Relaxed structures: MgYPd4Sn2

In MgYPd4Sn2, a fraction x of the Sn atoms was replaced by Pb. Every composition used one cell of 16 atoms with 4 of these sites, and the atoms and the lattice relaxed.

MgYPd4Sn2 (C2/m), relaxed in r2SCAN (VASP):
{"group": "C2/m", "cell": {"a": 8.045, "b": 4.636, "c": 8.235, "beta": 109.03}, "sites": [["Mg", "2d", 0, 0.5, 0.5], ["Pd", "4i", 0.1137, 0.5, 0.8415], ["Pd", "4i", 0.1274, 0, 0.3849], ["Sn", "4i", 0.2482, 0, 0.7442], ["Y", "2a", 0, 0, 0]]}

MgYPd4Sn2 (C2/m), relaxed in PBEsol (VASP):
{"group": "C2/m", "cell": {"a": 8.009, "b": 4.616, "c": 8.109, "beta": 109.21}, "sites": [["Mg", "2d", 0, 0.5, 0.5], ["Pd", "4i", 0.1165, 0.5, 0.85], ["Pd", "4i", 0.1273, 0, 0.3838], ["Sn", "4i", 0.2488, 0, 0.746], ["Y", "2a", 0, 0, 0]]}

Mg2Y2Pd8Sn3Pb (Cm), relaxed in PBEsol (VASP):
{"group": "Cm", "cell": {"a": 15.565, "b": 4.642, "c": 8.056, "beta": 99.92}, "sites": [["Mg", "2a", 0.2453, 0, 0.7497], ["Mg", "2a", 0.257, 0.5, 0.2489], ["Pb", "2a", 0.3735, 0, 0.1244], ["Pd", "2a", 0.068, 0, 0.6907], ["Pd", "2a", 0.0857, 0.5, 0.1969], ["Pd", "2a", 0.1868, 0, 0.0647], ["Pd", "2a", 0.192, 0.5, 0.56], ["Pd", "2a", 0.3023, 0.5, 0.9175], ["Pd", "2a", 0.3067, 0, 0.4472], ["Pd", "2a", 0.4236, 0, 0.7994], ["Pd", "2a", 0.4357, 0.5, 0.3231], ["Sn", "2a", 0.1239, 0.5, 0.875], ["Sn", "2a", 0.1276, 0, 0.3771], ["Sn", "2a", 0.3727, 0.5, 0.6235], ["Y", "2a", 0.0012, 0.5, 0.4996], ["Y", "2a", 0.4982, 0.5, 0.0023]]}

MgYPd4SnPb (C2/m), relaxed in PBEsol (VASP):
{"group": "C2/m", "cell": {"a": 15.553, "b": 4.656, "c": 8.123, "beta": 99.63}, "sites": [["Mg", "2b", 0, 0.5, 0], ["Mg", "2c", 0, 0, 0.5], ["Pb", "4i", 0.1222, 0.5, 0.3739], ["Pd", "4i", 0.0533, 0, 0.1766], ["Pd", "4i", 0.0637, 0.5, 0.7007], ["Pd", "4i", 0.1735, 0, 0.5703], ["Pd", "4i", 0.1827, 0.5, 0.0516], ["Sn", "4i", 0.1251, 0, 0.8794], ["Y", "4i", 0.2475, 0, 0.2548]]}

Mg2Y2Pd8SnPb3 (Cm), relaxed in PBEsol (VASP):
{"group": "Cm", "cell": {"a": 15.642, "b": 4.683, "c": 8.136, "beta": 100.04}, "sites": [["Mg", "2a", 0.246, 0.5, 0.2525], ["Mg", "2a", 0.2555, 0, 0.7502], ["Pb", "2a", 0.1245, 0, 0.3762], ["Pb", "2a", 0.3729, 0, 0.1198], ["Pb", "2a", 0.3749, 0.5, 0.6276], ["Pd", "2a", 0.0715, 0.5, 0.1787], ["Pd", "2a", 0.0797, 0, 0.7019], ["Pd", "2a", 0.1882, 0, 0.0533], ["Pd", "2a", 0.1909, 0.5, 0.5792], ["Pd", "2a", 0.3018, 0.5, 0.9403], ["Pd", "2a", 0.308, 0, 0.4311], ["Pd", "2a", 0.4203, 0.5, 0.3064], ["Pd", "2a", 0.4406, 0, 0.8103], ["Sn", "2a", 0.126, 0.5, 0.8751], ["Y", "2a", 0.0002, 0.5, 0.4957], ["Y", "2a", 0.499, 0.5, 0.0017]]}

MgYPd4Pb2 (C2/m), relaxed in r2SCAN (VASP):
{"group": "C2/m", "cell": {"a": 8.231, "b": 4.744, "c": 8.255, "beta": 109.31}, "sites": [["Mg", "2d", 0, 0.5, 0.5], ["Pb", "4i", 0.2496, 0, 0.7488], ["Pd", "4i", 0.1162, 0.5, 0.8501], ["Pd", "4i", 0.1279, 0, 0.3843], ["Y", "2a", 0, 0, 0]]}

MgYPd4Pb2 (C2/m), relaxed in PBEsol (VASP):
{"group": "C2/m", "cell": {"a": 8.174, "b": 4.711, "c": 8.169, "beta": 109.48}, "sites": [["Mg", "2d", 0, 0.5, 0.5], ["Pb", "4i", 0.2498, 0, 0.749], ["Pd", "4i", 0.1182, 0.5, 0.8556], ["Pd", "4i", 0.1274, 0, 0.3831], ["Y", "2a", 0, 0, 0]]}
